Relaxed structures: MoTe2

A uniaxial stress strained MoTe2 along [010]. Positive strain is tensile. The atoms and the rest of the lattice relaxed, so that the only stress is the imposed one.

MoTe2 (P21/m), -1% uniaxial strain along [010], relaxed in r2SCAN+D3(BJ) (VASP):
{"group": "P2_1/m", "cell": {"a": 6.33, "b": 3.459, "c": 14.138, "beta": 93.48}, "sites": [["Mo", "2e", 0.1815, 0.25, 0.0073], ["Mo", "2e", 0.3203, 0.75, 0.5066], ["Te", "2e", 0.0565, 0.25, 0.3965], ["Te", "2e", 0.0963, 0.75, 0.1458], ["Te", "2e", 0.414, 0.75, 0.8967], ["Te", "2e", 0.4399, 0.25, 0.6455]]}

MoTe2 (P21/m), -1% uniaxial strain along [010], relaxed in rev-vdW-DF2 (VASP):
{"group": "P2_1/m", "cell": {"a": 6.355, "b": 3.463, "c": 13.958, "beta": 93.54}, "sites": [["Mo", "2e", 0.1811, 0.25, 0.0076], ["Mo", "2e", 0.3205, 0.75, 0.5066], ["Te", "2e", 0.0563, 0.25, 0.3956], ["Te", "2e", 0.0948, 0.75, 0.1492], ["Te", "2e", 0.4138, 0.75, 0.8958], ["Te", "2e", 0.4412, 0.25, 0.6487]]}

MoTe2 (P21/m), -0.5% uniaxial strain along [010], relaxed in r2SCAN+D3(BJ) (VASP):
{"group": "P2_1/m", "cell": {"a": 6.323, "b": 3.477, "c": 14.071, "beta": 92.98}, "sites": [["Mo", "2e", 0.1811, 0.25, 0.0074], ["Mo", "2e", 0.3205, 0.75, 0.5068], ["Te", "2e", 0.0594, 0.25, 0.3966], ["Te", "2e", 0.0935, 0.75, 0.1463], ["Te", "2e", 0.4154, 0.75, 0.8969], ["Te", "2e", 0.4372, 0.25, 0.6461]]}

MoTe2 (P21/m), -0.5% uniaxial strain along [010], relaxed in rev-vdW-DF2 (VASP):
{"group": "P2_1/m", "cell": {"a": 6.351, "b": 3.481, "c": 13.875, "beta": 93.27}, "sites": [["Mo", "2e", 0.1807, 0.25, 0.0077], ["Mo", "2e", 0.3207, 0.75, 0.5067], ["Te", "2e", 0.0581, 0.25, 0.3956], ["Te", "2e", 0.0934, 0.75, 0.1499], ["Te", "2e", 0.4144, 0.75, 0.8959], ["Te", "2e", 0.4394, 0.25, 0.6494]]}

MoTe2 (P21/m), +0.5% uniaxial strain along [010], relaxed in r2SCAN+D3(BJ) (VASP):
{"group": "P2_1/m", "cell": {"a": 6.32, "b": 3.512, "c": 13.917, "beta": 92.88}, "sites": [["Mo", "2e", 0.1806, 0.25, 0.0077], ["Mo", "2e", 0.3209, 0.75, 0.507], ["Te", "2e", 0.061, 0.25, 0.3967], ["Te", "2e", 0.0933, 0.75, 0.1475], ["Te", "2e", 0.4148, 0.75, 0.8969], ["Te", "2e", 0.4358, 0.25, 0.6473]]}

MoTe2 (P21/m), +0.5% uniaxial strain along [010], relaxed in rev-vdW-DF2 (VASP):
{"group": "P2_1/m", "cell": {"a": 6.34, "b": 3.516, "c": 13.766, "beta": 93.03}, "sites": [["Mo", "2e", 0.1801, 0.25, 0.0079], ["Mo", "2e", 0.3213, 0.75, 0.507], ["Te", "2e", 0.0603, 0.25, 0.3957], ["Te", "2e", 0.093, 0.75, 0.1507], ["Te", "2e", 0.4144, 0.75, 0.896], ["Te", "2e", 0.4371, 0.25, 0.6503]]}

MoTe2 (P21/m), +1% uniaxial strain along [010], relaxed in r2SCAN+D3(BJ) (VASP):
{"group": "P2_1/m", "cell": {"a": 6.317, "b": 3.529, "c": 13.863, "beta": 92.72}, "sites": [["Mo", "2e", 0.1805, 0.25, 0.0077], ["Mo", "2e", 0.321, 0.75, 0.507], ["Te", "2e", 0.0622, 0.25, 0.3968], ["Te", "2e", 0.093, 0.75, 0.1479], ["Te", "2e", 0.415, 0.75, 0.897], ["Te", "2e", 0.4343, 0.25, 0.6476]]}

MoTe2 (P21/m), +1% uniaxial strain along [010], relaxed in rev-vdW-DF2 (VASP):
{"group": "P2_1/m", "cell": {"a": 6.334, "b": 3.533, "c": 13.721, "beta": 92.84}, "sites": [["Mo", "2e", 0.1799, 0.25, 0.008], ["Mo", "2e", 0.3216, 0.75, 0.5071], ["Te", "2e", 0.0616, 0.25, 0.3957], ["Te", "2e", 0.0925, 0.75, 0.151], ["Te", "2e", 0.4148, 0.75, 0.896], ["Te", "2e", 0.4356, 0.25, 0.6506]]}

MoTe2 (P21/m), +1% uniaxial strain along [010], other dimensions held, relaxed in r2SCAN+D3(BJ) (VASP):
{"group": "P2_1/m", "cell": {"a": 6.321, "b": 3.529, "c": 13.997, "beta": 93.1}, "sites": [["Mo", "2e", 0.1806, 0.25, 0.0077], ["Mo", "2e", 0.3211, 0.75, 0.507], ["Te", "2e", 0.0606, 0.25, 0.3973], ["Te", "2e", 0.0948, 0.75, 0.1466], ["Te", "2e", 0.4135, 0.75, 0.8975], ["Te", "2e", 0.4365, 0.25, 0.6463]]}

MoTe2 (P21/m), +1% uniaxial strain along [010], other dimensions held, relaxed in rev-vdW-DF2 (VASP):
{"group": "P2_1/m", "cell": {"a": 6.346, "b": 3.533, "c": 13.817, "beta": 93.18}, "sites": [["Mo", "2e", 0.18, 0.25, 0.008], ["Mo", "2e", 0.3216, 0.75, 0.507], ["Te", "2e", 0.0601, 0.25, 0.3962], ["Te", "2e", 0.0941, 0.75, 0.15], ["Te", "2e", 0.4135, 0.75, 0.8965], ["Te", "2e", 0.4374, 0.25, 0.6495]]}
